Relaxed structures from a DFT study of I on C's site in C (Fd-3m)

They can include metastable forms, forms that only their symmetry keeps from distorting, and reference structures, such as a clean host or a free molecule. Many lattices were held, and may come from another functional.

A supercell with the defect (63 C and 1 I atoms, charge +1), relaxed in r2SCAN:
64
Lattice="0 0 7.1222 0 -7.1222 0 7.1222 0 0" pbc="T T T"
C 4.011 -6.673 0.44
C 0.448 -3.11 0.44
C 3.993 -3.128 0.442
C 5.729 -1.392 0.383
C 2.242 -4.879 0.452
C 5.728 -4.805 0.461
C 2.316 -1.393 0.461
I 0.285 -6.836 0.604
C 3.134 -5.787 1.342
C 1.334 -3.987 1.342
C 4.857 -3.962 1.333
C 3.159 -2.265 1.333
C 6.69 -2.224 1.321
C 4.897 -0.431 1.321
C 6.47 -5.459 1.541
C 1.662 -0.651 1.541
C 3.995 -4.881 2.235
C 2.24 -3.126 2.235
C 5.783 -3.091 2.228
C 4.03 -1.338 2.228
C 2.316 -6.693 2.283
C 5.729 -6.616 2.282
C 0.428 -4.805 2.283
C 0.505 -1.392 2.282
C 1.336 -5.785 3.122
C 3.113 -4.008 3.12
C 4.904 -2.217 3.107
C 6.69 -0.431 3.114
C 4.854 -5.767 3.157
C 6.678 -3.962 3.154
C 1.354 -2.267 3.157
C 3.159 -0.443 3.154
C 0.448 -6.673 4
C 3.993 -6.675 4.018
C 2.223 -4.898 4.011
C 5.776 -4.881 4.016
C 0.447 -3.128 4.018
C 4.007 -3.115 4.004
C 2.24 -1.345 4.016
C 5.783 -1.338 3.981
C 3.118 -5.794 4.893
C 6.669 -5.787 4.877
C 1.327 -4.003 4.893
C 4.891 -4.008 4.898
C 6.678 -2.264 4.852
C 3.113 -2.23 4.898
C 1.334 -0.452 4.877
C 4.857 -0.443 4.852
C 5.728 -6.693 5.695
C 0.428 -1.393 5.695
C 2.242 -6.684 5.769
C 0.437 -4.879 5.769
C 4.001 -4.898 5.788
C 2.223 -3.121 5.788
C 5.776 -3.126 5.771
C 3.995 -1.345 5.771
C 6.47 -0.651 6.349
C 1.427 -5.694 6.584
C 4.889 -5.785 6.675
C 3.118 -4.003 6.684
C 6.669 -3.987 6.677
C 4.854 -2.267 6.657
C 1.336 -2.232 6.675
C 3.134 -0.452 6.677

A supercell with the defect (215 C and 1 I atoms, charge +1), relaxed in r2SCAN:
216
Lattice="0 0 10.6834 0 -10.6834 0 10.6834 0 0" pbc="T T T"
C 4.025 -10.241 0.449
C 7.556 -10.231 0.437
C 5.786 -8.452 0.446
C 0.443 -6.659 0.448
C 4.014 -6.67 0.448
C 7.537 -6.644 0.447
C 2.231 -4.898 0.446
C 5.784 -4.901 0.445
C 9.345 -4.891 0.443
C 0.453 -3.126 0.438
C 4.04 -3.148 0.447
C 7.548 -3.136 0.434
C 9.284 -1.397 0.376
C 5.793 -1.339 0.443
C 2.252 -8.434 0.455
C 9.278 -8.355 0.464
C 2.332 -1.405 0.467
I 0.291 -10.403 0.601
C 3.147 -9.352 1.348
C 6.671 -9.339 1.338
C 4.9 -7.561 1.34
C 1.332 -7.539 1.347
C 8.398 -7.502 1.341
C 3.122 -5.784 1.34
C 6.664 -5.771 1.336
C 10.233 -5.771 1.341
C 1.345 -4.012 1.339
C 4.913 -4.02 1.337
C 8.456 -4.003 1.331
C 3.183 -2.286 1.342
C 6.681 -2.228 1.331
C 10.257 -2.234 1.318
C 4.913 -0.451 1.342
C 8.447 -0.428 1.318
C 10.03 -9.017 1.545
C 1.68 -0.654 1.555
C 5.793 -10.236 2.23
C 4.019 -8.452 2.234
C 7.541 -8.434 2.237
C 2.232 -6.666 2.233
C 5.783 -6.668 2.231
C 9.332 -6.639 2.242
C 0.449 -4.891 2.23
C 4.016 -4.902 2.231
C 7.565 -4.886 2.227
C 2.251 -3.143 2.238
C 5.798 -3.12 2.228
C 9.355 -3.111 2.22
C 4.046 -1.352 2.244
C 7.572 -1.33 2.22
C 2.335 -10.257 2.3
C 9.286 -10.173 2.288
C 0.427 -8.355 2.296
C 0.515 -1.397 2.29
C 1.342 -9.343 3.136
C 4.907 -9.345 3.127
C 3.12 -7.564 3.121
C 6.665 -7.553 3.125
C 1.338 -5.777 3.126
C 4.898 -5.786 3.121
C 8.45 -5.766 3.124
C 3.131 -4.019 3.125
C 6.682 -4.002 3.116
C 10.244 -4.003 3.119
C 4.918 -2.234 3.125
C 8.467 -2.217 3.108
C 6.681 -0.441 3.119
C 10.257 -0.428 3.127
C 8.409 -9.318 3.165
C 10.234 -7.502 3.176
C 1.367 -2.275 3.168
C 3.185 -0.45 3.18
C 0.454 -10.231 4.019
C 4.042 -10.24 4.04
C 7.548 -10.228 4.026
C 2.232 -8.452 4.015
C 5.785 -8.451 4.014
C 9.337 -8.434 4.034
C 4.008 -6.676 4.012
C 7.563 -6.666 4.011
C 0.445 -6.644 4.038
C 2.234 -4.9 4.015
C 5.79 -4.895 4.008
C 9.347 -4.886 4.01
C 0.457 -3.136 4.027
C 4.018 -3.121 4.012
C 7.573 -3.112 4.002
C 2.252 -1.347 4.035
C 5.798 -1.337 4.011
C 9.354 -1.33 4.002
C 3.125 -9.347 4.907
C 6.666 -9.344 4.909
C 10.236 -9.339 4.903
C 1.337 -7.559 4.906
C 4.895 -7.565 4.902
C 8.45 -7.553 4.909
C 3.119 -5.789 4.902
C 6.675 -5.783 4.899
C 10.238 -5.771 4.91
C 1.34 -4.018 4.909
C 4.901 -4.009 4.9
C 8.458 -4.002 4.892
C 3.131 -2.234 4.911
C 6.682 -2.226 4.893
C 10.244 -2.228 4.894
C 1.346 -0.448 4.904
C 4.914 -0.445 4.911
C 8.455 -0.44 4.894
C 2.232 -10.239 5.789
C 5.784 -10.238 5.791
C 9.344 -10.236 5.782
C 0.445 -8.452 5.789
C 4.007 -8.455 5.793
C 7.56 -8.451 5.79
C 2.229 -6.677 5.793
C 5.785 -6.675 5.79
C 9.344 -6.668 5.791
C 0.446 -4.901 5.791
C 4.009 -4.899 5.79
C 7.566 -4.895 5.785
C 2.233 -3.124 5.79
C 5.79 -3.118 5.785
C 9.347 -3.12 5.776
C 0.448 -1.339 5.782
C 4.016 -1.34 5.792
C 7.564 -1.337 5.776
C 1.337 -9.347 6.672
C 4.897 -9.348 6.678
C 8.447 -9.345 6.667
C 3.117 -7.567 6.68
C 6.672 -7.565 6.68
C 10.235 -7.561 6.674
C 1.335 -5.787 6.678
C 4.895 -5.788 6.679
C 8.454 -5.786 6.676
C 3.119 -4.011 6.68
C 6.675 -4.009 6.673
C 10.238 -4.02 6.661
C 1.338 -2.236 6.668
C 4.898 -2.23 6.677
C 8.449 -2.234 6.656
C 10.233 -0.451 6.662
C 3.122 -0.449 6.675
C 6.663 -0.445 6.661
C 0.442 -10.241 7.549
C 7.534 -10.24 7.533
C 0.444 -3.148 7.534
C 9.331 -1.352 7.528
C 4.014 -10.241 7.561
C 2.226 -8.459 7.564
C 5.782 -8.455 7.567
C 9.341 -8.452 7.556
C 0.443 -6.67 7.561
C 4.005 -6.679 7.569
C 7.563 -6.676 7.566
C 2.228 -4.902 7.568
C 5.785 -4.899 7.565
C 9.344 -4.902 7.558
C 4.008 -3.121 7.567
C 7.562 -3.121 7.556
C 2.231 -1.343 7.556
C 5.782 -1.341 7.558
C 3.132 -9.353 8.442
C 10.226 -9.352 8.428
C 6.668 -9.347 8.449
C 1.331 -7.552 8.443
C 8.45 -4.019 8.444
C 10.233 -2.286 8.392
C 6.664 -2.234 8.443
C 1.331 -0.456 8.428
C 8.395 -0.45 8.389
C 4.894 -7.567 8.458
C 8.454 -7.564 8.455
C 3.117 -5.789 8.458
C 6.672 -5.789 8.456
C 10.235 -5.784 8.452
C 1.336 -4.015 8.45
C 4.894 -4.011 8.456
C 3.119 -2.229 8.455
C 4.9 -0.449 8.452
C 9.274 -10.257 9.24
C 0.424 -1.405 9.243
C 2.252 -10.249 9.323
C 5.785 -10.239 9.343
C 4.011 -8.459 9.349
C 7.559 -8.452 9.342
C 0.436 -8.433 9.323
C 2.225 -6.673 9.349
C 5.782 -6.677 9.346
C 9.341 -6.666 9.343
C 0.445 -4.898 9.343
C 4.007 -4.902 9.346
C 7.56 -4.9 9.341
C 2.231 -3.122 9.343
C 5.784 -3.124 9.341
C 9.337 -3.143 9.323
C 4.018 -1.343 9.343
C 7.539 -1.347 9.322
C 10.02 -0.654 9.895
C 1.436 -9.25 10.139
C 4.902 -9.347 10.238
C 8.438 -9.343 10.232
C 3.132 -7.552 10.244
C 6.668 -7.559 10.238
C 10.228 -7.539 10.242
C 1.337 -5.781 10.238
C 4.896 -5.787 10.239
C 8.448 -5.777 10.236
C 3.124 -4.015 10.238
C 6.665 -4.018 10.234
C 10.236 -4.012 10.229
C 8.407 -2.275 10.207
C 1.339 -2.241 10.235
C 4.907 -2.236 10.236
C 3.146 -0.456 10.243
C 6.671 -0.448 10.229

A supercell with the defect (63 C and 1 I atoms, charge +1), relaxed in HSE06 with r2SCAN's correction to the forces for the k-mesh:
64
Lattice="0 0 7.0868 0 -7.0868 0 7.0868 0 0" pbc="T T T"
C 3.993 -6.639 0.437
C 2.233 -4.855 0.449
C 0.449 -3.095 0.437
C 3.976 -3.113 0.438
C 5.703 -1.385 0.381
C 5.701 -4.782 0.454
C 2.306 -1.387 0.454
I 0.283 -6.805 0.603
C 3.119 -5.756 1.336
C 1.329 -3.966 1.336
C 4.834 -3.941 1.327
C 3.144 -2.251 1.327
C 6.658 -2.211 1.315
C 4.874 -0.428 1.315
C 6.438 -5.431 1.535
C 1.654 -0.648 1.535
C 3.979 -4.857 2.222
C 2.232 -3.109 2.222
C 5.758 -3.077 2.214
C 4.011 -1.33 2.214
C 2.306 -6.656 2.272
C 5.703 -6.584 2.269
C 0.432 -4.782 2.272
C 0.505 -1.385 2.269
C 1.331 -5.754 3.106
C 4.831 -5.737 3.142
C 3.099 -3.986 3.106
C 6.645 -3.941 3.139
C 1.349 -2.254 3.142
C 4.88 -2.205 3.092
C 3.144 -0.44 3.139
C 6.658 -0.428 3.098
C 0.449 -6.639 3.98
C 3.976 -6.641 3.997
C 2.215 -4.873 3.99
C 5.751 -4.857 3.994
C 0.448 -3.113 3.997
C 3.99 -3.099 3.983
C 2.232 -1.338 3.994
C 5.758 -1.33 3.961
C 6.645 -2.251 4.828
C 4.834 -0.44 4.828
C 3.103 -5.763 4.87
C 6.637 -5.756 4.854
C 1.322 -3.982 4.87
C 4.867 -3.986 4.874
C 3.099 -2.218 4.874
C 1.329 -0.448 4.854
C 2.233 -6.651 5.739
C 5.701 -6.656 5.666
C 0.437 -4.855 5.739
C 5.751 -3.109 5.741
C 0.432 -1.387 5.666
C 3.979 -1.338 5.741
C 3.983 -4.873 5.757
C 2.215 -3.106 5.757
C 6.438 -0.648 6.319
C 4.866 -5.754 6.642
C 1.42 -5.665 6.553
C 6.637 -3.966 6.643
C 4.831 -2.254 6.624
C 1.331 -2.219 6.642
C 3.119 -0.448 6.643
C 3.103 -3.982 6.651

A supercell with the defect (63 C and 1 I atoms, charge +1), relaxed in PBEsol with r2SCAN's correction to the forces for the k-mesh:
64
Lattice="0 0 7.1099 0 -7.1099 0 7.1099 0 0" pbc="T T T"
C 4.006 -6.661 0.438
C 0.451 -3.105 0.438
C 3.989 -3.122 0.439
C 5.722 -1.39 0.383
C 2.243 -4.869 0.45
C 5.719 -4.799 0.456
C 2.312 -1.393 0.456
I 0.294 -6.818 0.595
C 3.128 -5.775 1.34
C 1.333 -3.98 1.34
C 4.849 -3.953 1.332
C 3.156 -2.259 1.332
C 6.68 -2.216 1.319
C 4.892 -0.428 1.319
C 6.445 -5.443 1.554
C 1.665 -0.664 1.554
C 3.991 -4.872 2.23
C 2.239 -3.12 2.23
C 5.777 -3.085 2.222
C 4.027 -1.335 2.222
C 2.312 -6.679 2.28
C 5.722 -6.606 2.277
C 0.432 -4.799 2.28
C 0.506 -1.39 2.277
C 1.335 -5.773 3.116
C 3.109 -3.999 3.116
C 6.667 -3.953 3.149
C 4.896 -2.212 3.102
C 3.156 -0.441 3.149
C 6.68 -0.428 3.106
C 4.846 -5.754 3.152
C 1.354 -2.262 3.152
C 0.451 -6.661 3.992
C 3.989 -6.662 4.009
C 2.223 -4.889 4.002
C 5.769 -4.872 4.007
C 0.45 -3.122 4.009
C 4.003 -3.109 3.996
C 2.239 -1.343 4.007
C 5.777 -1.335 3.972
C 6.667 -2.259 4.843
C 4.849 -0.441 4.843
C 3.114 -5.781 4.884
C 6.659 -5.775 4.871
C 1.327 -3.994 4.884
C 4.883 -3.999 4.89
C 3.109 -2.225 4.89
C 1.333 -0.449 4.871
C 5.719 -6.679 5.686
C 0.432 -1.393 5.686
C 2.243 -6.673 5.756
C 0.438 -4.869 5.756
C 3.997 -4.889 5.776
C 2.223 -3.115 5.776
C 5.769 -3.12 5.759
C 3.991 -1.343 5.759
C 6.445 -0.664 6.334
C 1.432 -5.677 6.567
C 4.846 -2.262 6.645
C 4.882 -5.773 6.663
C 3.114 -3.994 6.672
C 6.659 -3.98 6.665
C 1.335 -2.226 6.663
C 3.128 -0.449 6.665
